Trigonal Ga7N2P4As from first principles

The starting structure is that of GaP (F-43m), with 1/7 of the P replaced by As and 2/7 of the P replaced by N in one ordered arrangement.

Method
Our DFT code relaxed the cell in r2SCAN, with our DFT code's soft PAW datasets, plane waves to 500 eV, Gaussian smearing of 0.02 eV. A copy was also relaxed with PBEsol (our DFT code) and the machine-learned potential MACE-MPA-0.

Computing times, on virtual CPUs of a shared AMD EPYC server
Method | k-points | One run
r2SCAN (our DFT code) | 8×8×8 | 1.9 min on 2 CPUs
r2SCAN (VASP) | 8×8×8 | not given
PBEsol (our DFT code) | 8×8×8 | 2.4 min on 1 CPU
r2SCAN+D3(BJ)-ATM (our DFT code) | 8×8×8 | 2.3 min on 1 CPU
HSE06 (our DFT code) | 4×4×4 | 2.5 min on 2 CPUs
HISS (our DFT code) | 4×4×4 | 1.8 min on 2 CPUs
MACE-MPA-0 | n/a | under 1 s on 1 CPU
One run is the wall time to compute the 14-atom cell from scratch, at fixed geometry with those k-points, plus any analysis of its bands, orbitals and charges, which differs between methods.

The formation energy's elemental references include orthorhombic P. The hardness isn't simulated, but is estimated as 0.151 times the shear modulus, by Teter's empirical rule. In tests on known covalent crystals, that was typically within 20% of the measured hardness, and at times 50% off. It leaves out the hardening of real samples by alloying, dopants and other defects.

Structure
The crystal is trigonal (R3m). Its primitive cell in extended XYZ format, in Å:
14
Lattice="1.8516 3.207 0 -1.8516 3.207 0 0 -2.138 21.1862" pbc="T T T"
N 0 2.138 12.826
N 0 2.138 3.932
P 0 4.276 18.852
P 0 0 15.653
P 0 4.276 9.95
P 0 0 6.759
Ga 0 4.276 21.185
Ga 0 0 17.99
Ga 0 2.138 14.778
Ga 0 4.276 12.298
Ga 0 0 9.101
Ga 0 2.138 5.889
Ga 0 4.276 3.412
As 0 4.276 0.974

Properties
Formation energy (eV/atom): r2SCAN gives −0.315, PBEsol gives −0.228, MACE-MPA-0 gives −0.257
Volume per atom (Å³): r2SCAN gives 17.97, PBEsol gives 17.87, MACE-MPA-0 gives 18.61
Bulk modulus (GPa): PBEsol gives 93, MACE-MPA-0 gives 82
Vickers hardness estimate (GPa): PBEsol gives 7.3, MACE-MPA-0 gives 5.7

It has no band gap in r2SCAN. The tight-binding model GFN1-xTB disagrees on the volume per atom, giving 20.09 Å³.

Stability
At 0 K, r2SCAN finds no imaginary vibration at the zone centre.